Relaxed structures: LaIrNi2

Films of LaIrNi2 with (11-20) faces were cut to different thicknesses. Each has the bulk's composition, and bare surfaces. The in-plane lattice was held at the bulk's, and all atoms relaxed.

LaIrNi2 (R3m), relaxed in PBEsol:
{"group": "R3m", "cell": {"a": 4.2, "c": 14.436}, "sites": [["Ir", "3a", 0, 0, 0.1887], ["La", "3a", 0, 0, 0], ["Ni", "3a", 0, 0, 0.5116], ["Ni", "3a", 0, 0, 0.8158]]}

The (11-20) surface of LaIrNi2 (R3m), 4.2 Å film, relaxed in r2SCAN:
8
Lattice="6.895 -0.0068 0 -1.6888 5.1729 0 0 0 15.0998" pbc="T T F"
Ir 4.498 0.701 6.53
La 2.625 2.534 6.513
Ni 0.813 4.401 6.516
Ni -0.805 2.533 6.574
Ni 1.798 5.116 8.525
Ni 5.105 1.811 8.583
Ir 0.206 3.291 8.57
La -1.667 5.124 8.586

The (11-20) surface of LaIrNi2 (R3m), 4.2 Å film, relaxed in PBEsol:
8
Lattice="6.8323 0.0004 0 -1.6681 5.124 0 0 0 15.0998" pbc="T T F"
Ir 4.48 0.677 6.535
Ni 0.789 4.387 6.513
Ni -0.791 2.504 6.568
La 2.599 2.516 6.568
La -1.651 5.078 8.532
Ni 1.791 5.066 8.531
Ni 5.039 1.825 8.587
Ir 0.23 3.238 8.565

The (11-20) surface of LaIrNi2 (R3m), 6.3 Å film, relaxed in r2SCAN:
12
Lattice="6.895 -0.0068 0 -1.6888 5.1729 0 0 0 17.1996" pbc="T T F"
La 2.636 2.529 6.373
Ir 4.5 0.719 6.548
Ni -0.82 2.557 6.597
Ni 0.847 4.362 6.556
Ni 4.931 1.983 8.6
Ir 0.319 3.139 8.6
Ni 1.833 5.087 8.6
La 5.19 5.131 8.6
Ni -0.82 2.557 10.603
Ni 0.847 4.362 10.644
Ir 4.5 0.719 10.652
La 2.636 2.529 10.827

The (11-20) surface of LaIrNi2 (R3m), 6.3 Å film, relaxed in PBEsol:
12
Lattice="6.8323 0.0004 0 -1.6681 5.124 0 0 0 17.1996" pbc="T T F"
La 2.621 2.515 6.444
Ir 4.485 0.688 6.552
Ni -0.812 2.535 6.601
Ni 0.816 4.347 6.563
Ni 4.864 1.989 8.6
Ir 0.335 3.092 8.6
Ni 1.831 5.036 8.6
La 5.139 5.088 8.6
Ir 4.485 0.688 10.648
Ni -0.812 2.535 10.598
Ni 0.816 4.347 10.637
La 2.621 2.515 10.755

The (11-20) surface of LaIrNi2 (R3m), 8.4 Å film, relaxed in r2SCAN:
16
Lattice="6.895 -0.0068 0 -1.6888 5.1729 0 0 0 19.2995" pbc="T T F"
La 2.638 2.526 6.385
Ir 4.504 0.699 6.545
Ni 0.841 4.373 6.533
Ni -0.806 2.532 6.597
La 5.19 5.144 8.502
Ni 4.994 1.926 8.637
Ir 0.282 3.203 8.603
Ni 1.823 5.1 8.604
Ir 4.574 0.613 10.697
Ni -0.78 2.517 10.696
Ni 0.702 4.516 10.663
La 2.587 2.561 10.798
Ni 1.797 5.115 12.702
Ni 5.133 1.784 12.767
Ir 0.212 3.289 12.755
La -1.654 5.116 12.914

The (11-20) surface of LaIrNi2 (R3m), 8.4 Å film, relaxed in PBEsol:
16
Lattice="6.8323 0.0004 0 -1.6681 5.124 0 0 0 19.2995" pbc="T T F"
La 2.634 2.512 6.497
Ir 4.502 0.655 6.554
Ni -0.815 2.522 6.604
Ni 0.807 4.369 6.55
La 5.146 5.101 8.522
Ni 4.923 1.926 8.649
Ir 0.302 3.15 8.599
Ni 1.818 5.057 8.614
Ir 4.552 0.588 10.7
Ni -0.764 2.495 10.685
Ni 0.673 4.488 10.651
La 2.564 2.539 10.778
Ni 5.057 1.807 12.749
Ir 0.251 3.216 12.745
Ni 1.767 5.084 12.695
La -1.616 5.074 12.802
